Tetragonal CaZrGa from first principles

CaZrGa was derived from CaScGa (P4/nmm) by replacing Sc by Zr.

We optimised the atoms and lattice with plane-wave PBEsol, keeping the symmetry. For comparison we relaxed it with the hybrid HSE06.

Computing times, on virtual CPUs of a shared AMD EPYC server
Method | k-points | One run
PBEsol | 9×9×6 | 30 s on 1 CPU
r2SCAN | 9×9×6 | 39 s on 1 CPU
HSE06 | 7×7×5 | 47 s on 4 CPUs
HSE12s+SOC | 7×7×5 | 2 min on 16 CPUs
One run is the wall time to compute the 6-atom cell from scratch, at fixed geometry with those k-points, plus any analysis of its bands, orbitals and charges, which differs between methods.

The plasma energy is the unscreened one, from the bands' slopes on the Fermi surface, which was sampled on a fine grid of its own, and not on the k-mesh. It is not the plasmon's energy, which is shifted by transitions between bands. Among metals that have been measured, Drude fits to optical data mostly come within 10% of such values for simple and noble metals. They are up to about 40% lower for transition metals and their compounds, and lower still for strongly correlated ones. The mean over directions is a root mean square, and can be far from the value in any one direction: here the values in the basal plane and along c differ by a factor of up to 2.6. The resistivity is only the part that phonons cause in a perfect, ordered crystal, by the Boltzmann equation with harmonic phonons and no thermal expansion. In tests, half of 74 compounds measured 1.1 to 2 times r2SCAN's value, or 1.2 to 2.1 times PBEsol's, in part from their defects. A quarter measured more, carbides often several times as much, and a few about a third less than was computed. The mean over directions is the inverse of the mean conductivity, and is near a polycrystal's value. HSE06 tends to make a metal's bands too wide and its moments too large, so a GGA is often nearer to measurement.

The crystal is tetragonal (P4/nmm). Its primitive cell in extended XYZ format, in Å:
6
Lattice="4.4795 0 0 0 4.4795 0 0 0 7.3995" pbc="T T T"
Ca 2.24 0 2.618
Ca 0 2.24 4.782
Zr 0 0 0
Zr 2.24 2.24 0
Ga 2.24 0 5.721
Ga 0 2.24 1.679

Formation energy (eV/atom): PBEsol gives −0.316, HSE06 gives −0.319
Volume per atom (Å³): PBEsol gives 24.75, HSE06 gives 26.19
Resistivity from phonons at 300 K (mean over directions), in μΩ cm: PBEsol gives 52.7
Drude plasma energy (mean over directions), in eV: PBEsol gives 3.24

It has no band gap in PBEsol. It has none in HSE06 or HSE12s+SOC either.

At 0 K, PBEsol finds no imaginary vibration in a supercell of 108 atoms.